Relaxed structures: LaPt2GeSi

Films of LaPt2GeSi with (010) faces were cut to different thicknesses. Each has the bulk's composition, and bare surfaces. Indices refer to the conventional cell of the ordered crystal (Pmm2). On the tetragonal axes of the simpler crystal in which Si and Ge aren't told apart, (010) is of the type {100}. The in-plane lattice was held at the bulk's, and all atoms relaxed.

The (010) surface of LaPt2GeSi (Pmm2), 6.5 Å film, relaxed in PBEsol:
15
Lattice="4.3233 0 0 0 9.8716 0 0 0 17.3282" pbc="T T F"
Ge 0 4.912 6.304
La 2.162 2.501 6.549
Si 2.162 8.674 6.516
Pt 2.162 6.185 6.643
Pt 0 9.694 6.732
Pt 2.162 0.051 8.664
Ge 0 1.381 8.664
Pt 0 3.816 8.664
Si 2.162 4.882 8.664
La 0 7.353 8.664
Pt 0 9.694 10.596
Pt 2.162 6.185 10.685
La 2.162 2.501 10.78
Si 2.162 8.674 10.813
Ge 0 4.912 11.024

The (010) surface of LaPt2GeSi (Pmm2), 10.8 Å film, relaxed in PBEsol:
25
Lattice="4.3233 0 0 0 9.8716 0 0 0 21.6564" pbc="T T F"
Ge 0 4.934 6.223
La 2.162 2.489 6.611
Pt 2.162 6.234 6.566
Si 2.162 8.703 6.593
Pt 0 9.707 6.842
Pt 0 3.818 8.551
Si 2.162 4.952 8.602
La 0 7.309 8.674
Ge 0 1.365 8.788
Pt 2.162 9.839 8.799
La 2.162 2.58 10.828
Ge 0 4.883 10.828
Pt 2.162 6.089 10.828
Si 2.162 8.489 10.828
Pt 0 9.77 10.828
Ge 0 1.365 12.869
Pt 2.162 9.839 12.857
La 0 7.309 12.982
Pt 0 3.818 13.105
Si 2.162 4.952 13.054
Pt 0 9.707 14.814
La 2.162 2.489 15.045
Pt 2.162 6.234 15.091
Si 2.162 8.703 15.063
Ge 0 4.934 15.434

The (010) surface of LaPt2GeSi (Pmm2), 15.1 Å film, relaxed in PBEsol:
35
Lattice="4.3233 0 0 0 9.8716 0 0 0 25.9845" pbc="T T F"
Ge 0 4.935 6.208
La 2.162 2.46 6.626
Pt 2.162 6.24 6.555
Si 2.162 8.71 6.626
Pt 0 9.734 6.875
Pt 0 3.815 8.53
Si 2.162 4.951 8.579
La 0 7.328 8.672
Ge 0 1.369 8.841
Pt 2.162 9.838 8.828
Ge 0 4.908 10.771
Pt 2.162 6.11 10.784
La 2.162 2.565 10.868
Si 2.162 8.515 10.875
Pt 0 9.783 10.908
Ge 0 1.34 12.992
Pt 0 3.81 12.992
Si 2.162 4.983 12.992
La 0 7.3 12.992
Pt 2.162 9.788 12.992
La 2.162 2.565 15.116
Si 2.162 8.515 15.11
Pt 0 9.783 15.077
Ge 0 4.908 15.213
Pt 2.162 6.11 15.201
Ge 0 1.369 17.143
Pt 2.162 9.838 17.157
La 0 7.328 17.312
Si 2.162 4.951 17.406
Pt 0 3.815 17.455
Pt 0 9.734 19.11
La 2.162 2.46 19.358
Pt 2.162 6.24 19.429
Si 2.162 8.71 19.359
Ge 0 4.935 19.776
